Relaxed structures from a DFT study of P on Al's site in AlSb (F-43m)

They can include metastable forms and reference structures, such as a clean host or a free molecule. Learned potentials proposed many of the starting structures, and made any amorphous part.

A periodic cell (Al26PSb27, charge +2), relaxed in DD-RSH-CAM:
54
Lattice="9.2372 0 -9.2372 0 9.2372 -9.2372 9.2372 9.2372 0" pbc="T T T"
Sb 16.959 16.958 -16.959
Sb 10.765 10.767 -16.939
Sb 13.872 13.873 -16.918
Sb 13.86 10.803 -13.851
Sb 16.92 13.87 -13.866
Sb 13.857 16.936 -13.856
Sb 10.779 7.7 -13.823
Sb 7.704 10.771 -13.832
Sb 10.795 13.871 -13.842
Al 6.161 6.17 -12.312
Al 9.238 9.235 -12.295
Al 12.306 12.311 -12.301
Sb 10.769 4.642 -10.768
Sb 7.695 7.7 -10.777
Sb 13.827 7.698 -10.778
Sb 4.637 10.771 -10.762
Sb 10.776 10.777 -10.775
Sb 16.945 10.764 -10.774
Sb 7.695 13.821 -10.779
Sb 13.841 13.873 -10.79
Sb 10.752 16.96 -10.752
P 9.239 0.021 -9.234
Al 6.144 3.094 -9.189
Al 3.087 6.149 -9.17
Al 9.237 6.181 -9.237
Al 6.178 9.235 -9.233
Al 12.297 9.235 -9.239
Al 9.239 12.298 -9.235
Sb 7.703 4.641 -7.707
Sb 4.645 7.703 -7.694
Sb 10.779 7.699 -7.697
Sb 7.7 10.777 -7.698
Sb 13.837 10.771 -7.709
Sb 10.779 13.825 -7.694
Al 3.091 3.071 -6.151
Al 6.149 6.138 -6.154
Al 12.315 6.171 -6.16
Al 9.236 9.233 -6.177
Al 6.173 12.311 -6.169
Al 6.15 0.053 -6.15
Al 9.178 3.099 -6.138
Al 0.066 6.149 -6.146
Al 3.096 9.174 -6.135
Sb 7.697 7.694 -4.65
Sb 4.618 4.611 -4.619
Sb 10.771 10.77 -4.642
Al 3.09 0.053 -3.087
Al 0.059 3.095 -3.097
Al 6.145 3.07 -3.086
Al 3.086 6.138 -3.084
Al 9.173 6.146 -3.084
Al 6.142 9.166 -3.098
Al 6.152 6.146 -0.066
Al 3.092 3.098 -0.048

A periodic cell (Al26PSb27, charge +1, net moment 1 μB), relaxed in DD-RSH-CAM:
54
Lattice="9.2372 0 -9.2372 0 9.2372 -9.2372 9.2372 9.2372 0" pbc="T T T"
Sb 10.746 10.768 -16.965
Sb 13.849 13.85 -16.927
Sb 16.902 16.951 -16.892
Sb 13.854 10.779 -13.857
Sb 10.784 13.85 -13.862
Sb 13.857 16.923 -13.855
Sb 10.773 7.696 -13.838
Sb 7.698 10.777 -13.835
Sb 16.928 13.853 -13.849
Al 6.165 6.163 -12.31
Al 9.24 9.238 -12.302
Al 12.315 12.313 -12.312
Sb 10.775 4.642 -10.774
Sb 7.697 7.702 -10.775
Sb 13.844 7.697 -10.771
Sb 4.639 10.777 -10.775
Sb 10.778 10.782 -10.776
Sb 16.957 10.786 -10.753
Sb 7.705 13.858 -10.769
Sb 13.862 13.855 -10.784
Sb 10.82 16.95 -10.807
Al 6.153 3.086 -9.195
Al 3.091 6.152 -9.215
Al 9.238 6.175 -9.236
Al 6.17 9.238 -9.232
Al 12.305 9.237 -9.239
Al 9.238 12.309 -9.236
P 9.231 18.455 -9.242
Sb 7.699 4.643 -7.7
Sb 4.633 7.697 -7.699
Sb 10.779 7.701 -7.696
Sb 7.698 10.782 -7.696
Sb 13.838 10.776 -7.7
Sb 10.77 13.857 -7.704
Al 9.191 3.082 -6.155
Al 12.312 6.161 -6.161
Al 3.075 9.194 -6.159
Al 9.235 9.236 -6.169
Al 6.162 12.312 -6.16
Al 12.312 12.323 -6.163
Al 6.133 0.036 -6.132
Al 0.021 6.153 -6.145
Al 6.151 6.152 -6.148
Sb 4.618 4.611 -4.619
Sb 7.703 7.697 -4.63
Sb 10.776 10.775 -4.637
Al 3.106 0.035 -3.103
Al 0.044 3.085 -3.084
Al 6.162 3.089 -3.074
Al 3.089 6.151 -3.084
Al 9.22 6.154 -3.085
Al 6.161 9.198 -3.076
Al 3.081 3.081 -0.044
Al 6.151 6.154 -0.016

A periodic cell (Al26PSb27), relaxed in DD-RSH-CAM:
54
Lattice="9.2372 0 -9.2372 0 9.2372 -9.2372 9.2372 9.2372 0" pbc="T T T"
Al 15.382 15.4 -18.422
Sb 10.696 10.728 -17.023
Sb 13.816 13.808 -16.946
Sb 16.827 16.958 -16.804
Al 15.382 12.306 -15.389
Al 12.304 15.367 -15.405
Al 18.436 15.395 -15.375
Sb 10.757 7.696 -13.854
Sb 13.845 10.745 -13.867
Sb 10.763 13.81 -13.891
Sb 13.855 16.884 -13.857
Sb 7.681 10.795 -13.832
Sb 16.933 13.819 -13.829
Al 6.172 6.142 -12.303
Al 12.33 6.184 -12.317
Al 9.235 9.248 -12.311
Al 12.322 12.307 -12.329
Al 9.289 15.404 -12.322
Sb 10.912 16.956 -10.875
Sb 10.781 4.65 -10.783
Sb 7.697 7.706 -10.776
Sb 13.867 7.705 -10.752
Sb 4.649 10.793 -10.796
Sb 10.777 10.789 -10.774
Sb 13.884 13.818 -10.779
Sb 7.722 13.914 -10.751
Sb 16.986 10.787 -10.717
Al 12.34 15.39 -9.274
P 9.208 18.362 -9.263
Al 6.172 3.07 -9.196
Al 9.239 6.174 -9.235
Al 6.165 9.249 -9.236
Al 12.315 9.248 -9.231
Al 9.24 12.327 -9.234
Sb 7.691 4.651 -7.69
Sb 4.623 7.694 -7.716
Sb 10.782 7.704 -7.692
Sb 7.703 10.788 -7.694
Sb 13.835 10.796 -7.678
Sb 10.761 13.905 -7.713
Al 9.194 3.045 -6.193
Al 3.062 3.125 -6.17
Al 3.043 9.207 -6.196
Al 9.247 9.249 -6.156
Al 6.094 0.028 -6.09
Al 6.159 6.183 -6.141
Sb 4.621 4.635 -4.615
Sb 7.724 7.706 -4.605
Sb 10.796 10.795 -4.63
Al 3.148 0.025 -3.139
Al 0.035 3.068 -3.06
Al 6.184 3.135 -3.056
Al 6.185 9.232 -3.049
Al 3.048 3.045 -0.049

A periodic cell (Al26PSb27, charge -1, net moment 1 μB), relaxed in DD-RSH-CAM:
54
Lattice="9.2372 0 -9.2372 0 9.2372 -9.2372 9.2372 9.2372 0" pbc="T T T"
Al 15.383 15.419 -18.436
Al 12.239 12.234 -18.33
Sb 10.529 10.581 -17.18
Sb 13.838 13.849 -16.932
Sb 16.855 16.945 -16.845
Al 12.21 9.387 -15.503
Al 9.387 12.242 -15.467
Al 9.252 6.2 -15.355
Al 15.391 12.348 -15.365
Al 12.354 15.396 -15.353
Al 6.18 9.304 -15.308
Sb 10.814 7.764 -13.862
Sb 13.829 10.782 -13.881
Sb 10.776 13.859 -13.859
Sb 7.761 10.859 -13.832
Sb 16.976 13.842 -13.805
Sb 13.91 16.94 -13.808
Al 6.215 6.162 -12.265
Al 12.312 6.201 -12.291
Al 3.173 9.299 -12.296
Al 9.261 9.268 -12.301
Al 15.384 9.287 -12.322
Al 6.204 12.365 -12.271
Al 12.348 12.351 -12.319
Al 9.277 15.435 -12.311
Sb 13.869 7.736 -10.757
Sb 10.805 10.819 -10.757
Sb 10.883 16.949 -10.842
Sb 10.837 4.623 -10.719
Sb 7.741 7.729 -10.734
Sb 16.957 10.751 -10.745
Sb 4.645 10.857 -10.715
Sb 13.914 13.845 -10.738
Sb 7.735 13.923 -10.738
Al 6.222 3.075 -9.161
Al 3.132 6.197 -9.219
Al 9.27 6.16 -9.203
Al 6.176 9.268 -9.212
Al 12.333 9.267 -9.211
Al 9.261 12.353 -9.213
Sb 10.813 7.715 -7.663
Sb 4.619 7.764 -7.654
Sb 7.72 10.817 -7.666
Sb 10.8 13.914 -7.677
Sb 7.756 4.626 -7.632
Sb 13.871 10.804 -7.648
Al 6.187 6.202 -6.152
Al 3.108 3.14 -6.128
Al 9.268 9.265 -6.138
Sb 4.654 4.675 -4.58
Sb 7.718 7.742 -4.598
Sb 10.829 10.802 -4.6
Al 0.072 3.069 -3.013
P 8.506 8.417 -0.73

A periodic cell (Al26PSb27, charge -2), relaxed in DD-RSH-CAM:
54
Lattice="9.2372 0 -9.2372 0 9.2372 -9.2372 9.2372 9.2372 0" pbc="T T T"
Al 15.417 15.487 -18.393
Sb 10.773 10.579 -17.046
Sb 13.818 13.843 -16.967
Sb 16.961 17.01 -16.833
Al 12.367 9.308 -15.315
Al 15.347 12.351 -15.346
Al 18.332 15.397 -15.262
Sb 10.718 13.724 -13.976
Sb 7.651 10.779 -13.884
Sb 13.815 16.92 -13.912
Sb 10.76 7.73 -13.84
Sb 13.865 10.827 -13.74
Sb 16.827 13.859 -13.714
Al 12.306 6.211 -12.274
Al 9.204 9.267 -12.306
Al 15.508 9.38 -12.177
Al 18.317 12.243 -12.2
Al 12.351 12.448 -12.233
Al 15.195 15.361 -12.203
Sb 11.16 16.782 -11.314
Sb 10.73 4.619 -10.802
Sb 7.638 7.699 -10.799
Sb 13.879 7.758 -10.755
Sb 4.639 10.844 -10.839
Sb 10.754 10.832 -10.78
Sb 7.713 13.979 -10.784
Sb 17.16 10.602 -10.484
Sb 13.656 14.012 -10.508
Al 15.375 12.273 -9.482
Al 6.136 9.276 -9.26
Al 9.182 6.148 -9.246
Al 12.296 9.282 -9.227
Al 9.208 12.376 -9.243
P 0.72 8.397 -9.008
Al 2.574 6.705 -8.918
Sb 7.621 4.557 -7.781
Sb 10.732 7.714 -7.724
Sb 4.643 7.77 -7.651
Sb 7.652 10.839 -7.704
Sb 13.864 10.849 -7.744
Sb 10.653 13.935 -7.629
Al 9.178 2.941 -6.326
Al 12.249 6.129 -6.186
Al 6.176 6.15 -6.198
Al 15.328 9.232 -6.192
Al 9.207 9.271 -6.177
Al 12.3 12.392 -6.225
Sb 10.69 10.929 -4.687
Sb 4.593 4.678 -4.628
Sb 7.631 7.764 -4.635
Al 3.141 0.198 -3.303
Al 9.24 6.164 -3.239
Al 6.198 3.171 -3.103
Al 3.022 3.041 -0.04

A periodic cell (Al26PSb27, charge -3, net moment 1 μB), relaxed in DD-RSH-CAM:
54
Lattice="9.2372 0 -9.2372 0 9.2372 -9.2372 9.2372 9.2372 0" pbc="T T T"
Al 15.358 15.381 -18.379
Sb 10.501 10.601 -17.181
Sb 17.112 16.941 -17.114
Sb 13.754 13.857 -16.877
Al 15.567 18.458 -15.579
Al 12.175 9.396 -15.47
Al 9.338 12.282 -15.466
Al 18.368 15.375 -15.363
Al 15.309 12.322 -15.328
Al 12.235 15.396 -15.278
Sb 13.997 17.001 -14.021
Sb 10.732 7.728 -13.882
Sb 7.7 10.813 -13.902
Sb 13.774 10.773 -13.799
Sb 16.848 13.862 -13.767
Sb 10.618 13.898 -13.749
Al 12.278 6.229 -12.286
Al 9.19 9.251 -12.319
Al 12.272 12.381 -12.286
Al 15.248 15.403 -12.251
Al 15.445 9.407 -12.19
Al 18.347 12.295 -12.19
Al 9.229 15.596 -11.95
Sb 11.661 16.72 -11.673
Sb 10.736 4.657 -10.756
Sb 7.634 7.713 -10.767
Sb 13.871 7.731 -10.742
Sb 10.737 10.778 -10.75
Sb 4.637 10.922 -10.73
Sb 7.633 13.83 -10.728
Sb 13.73 13.9 -10.628
Sb 17.159 10.608 -10.521
P 9.813 16.66 -9.829
Al 15.446 12.281 -9.357
Al 9.175 6.172 -9.195
Al 6.065 9.229 -9.223
Al 12.304 9.251 -9.201
Al 9.172 12.289 -9.184
Al 11.927 15.581 -9.247
Al 12.171 3.051 -9.134
Sb 7.647 4.612 -7.665
Sb 4.471 7.727 -7.699
Sb 10.746 7.713 -7.654
Sb 13.891 10.809 -7.713
Sb 7.617 10.756 -7.641
Sb 10.714 13.828 -7.64
Al 3.091 3.119 -6.188
Al 6.132 6.231 -6.144
Al 9.203 9.233 -6.087
Sb 10.703 10.931 -4.661
Sb 4.59 4.673 -4.602
Sb 7.678 7.741 -4.486
Al 3.389 0.394 -3.422
Al 6.175 3.122 -3.101

A periodic cell (Al26PSb27, charge -4), relaxed in DD-RSH-CAM:
54
Lattice="9.2372 0 -9.2372 0 9.2372 -9.2372 9.2372 9.2372 0" pbc="T T T"
Al 12.175 12.283 -18.35
Al 15.367 15.397 -18.334
Sb 10.492 10.574 -17.197
Sb 17.152 16.986 -17.157
Sb 13.748 13.863 -16.858
Al 15.578 18.413 -15.608
Al 12.176 9.389 -15.479
Al 9.346 12.251 -15.471
Al 18.335 15.39 -15.383
Al 15.307 12.318 -15.318
Al 12.221 15.384 -15.217
Sb 13.997 17.005 -14.025
Sb 10.72 7.725 -13.887
Sb 7.686 10.798 -13.92
Sb 13.768 10.76 -13.793
Sb 16.851 13.865 -13.76
Sb 10.572 13.867 -13.745
Al 12.276 6.236 -12.282
Al 9.178 9.252 -12.317
Al 12.264 12.384 -12.291
Al 15.208 15.392 -12.254
Al 15.454 9.401 -12.187
Al 18.344 12.285 -12.188
Al 9.266 15.624 -11.885
Sb 11.787 16.612 -11.832
Sb 7.623 7.699 -10.767
Sb 10.74 4.65 -10.75
Sb 13.875 7.729 -10.726
Sb 10.725 10.785 -10.741
Sb 4.651 10.949 -10.72
Sb 7.618 13.861 -10.723
Sb 13.72 13.884 -10.611
Sb 17.174 10.585 -10.51
P 9.892 16.826 -9.909
Al 15.439 12.259 -9.383
Al 11.87 15.629 -9.303
Al 9.169 6.161 -9.182
Al 6.058 9.23 -9.219
Al 12.296 9.252 -9.19
Al 9.162 12.316 -9.178
Sb 7.637 4.586 -7.664
Sb 4.458 7.71 -7.713
Sb 13.899 10.805 -7.709
Sb 10.745 7.703 -7.631
Sb 7.622 10.755 -7.634
Sb 10.719 13.864 -7.648
Al 3.085 3.131 -6.203
Al 6.137 6.234 -6.152
Al 9.203 9.234 -6.061
Sb 10.715 10.948 -4.658
Sb 4.592 4.678 -4.602
Sb 7.685 7.719 -4.467
Al 3.343 0.389 -3.345
Al 6.191 3.126 -3.097

A periodic cell (Al26PSb27, charge -2, net moment 2 μB), relaxed in DD-RSH-CAM:
54
Lattice="9.2372 0 -9.2372 0 9.2372 -9.2372 9.2372 9.2372 0" pbc="T T T"
Sb 10.565 10.645 -17.166
Sb 13.812 13.887 -16.958
Sb 16.94 16.975 -16.897
Al 12.22 9.384 -15.473
Al 15.332 12.371 -15.357
Al 18.384 15.389 -15.338
Sb 10.752 7.751 -13.897
Sb 7.679 10.843 -13.878
Sb 10.726 13.831 -13.929
Sb 13.825 16.982 -13.88
Sb 13.801 10.806 -13.839
Sb 16.874 13.862 -13.764
Al 12.282 6.236 -12.309
Al 9.21 9.276 -12.344
Al 12.316 12.405 -12.297
Al 15.287 15.406 -12.264
Al 15.451 9.428 -12.214
Al 18.329 12.266 -12.185
Sb 10.963 16.856 -11.126
Sb 10.739 4.653 -10.799
Sb 7.66 7.739 -10.795
Sb 13.86 7.774 -10.787
Sb 10.752 10.82 -10.79
Sb 4.617 10.887 -10.769
Sb 7.705 13.948 -10.763
Sb 13.772 13.925 -10.645
Sb 17.148 10.586 -10.509
Al 15.443 12.27 -9.373
Al 12.209 3.08 -9.196
Al 9.191 6.176 -9.245
Al 15.381 6.234 -9.207
Al 6.129 9.284 -9.25
Al 12.304 9.287 -9.231
Al 9.215 12.348 -9.232
Al 2.877 6.32 -9.118
P 0.842 7.96 -8.794
Sb 7.635 4.63 -7.726
Sb 10.732 7.745 -7.713
Sb 4.586 7.786 -7.689
Sb 7.647 10.838 -7.688
Sb 13.869 10.835 -7.718
Sb 10.719 13.857 -7.639
Al 9.242 3.042 -6.284
Al 6.141 0.031 -6.167
Al 3.069 3.098 -6.164
Al 6.132 6.215 -6.19
Al 12.273 6.189 -6.172
Al 9.206 9.288 -6.151
Sb 4.588 4.686 -4.624
Sb 7.614 7.791 -4.618
Sb 10.702 10.888 -4.615
Al 3.132 0.172 -3.179
Al 9.184 6.171 -3.2
Al 6.17 3.169 -3.084
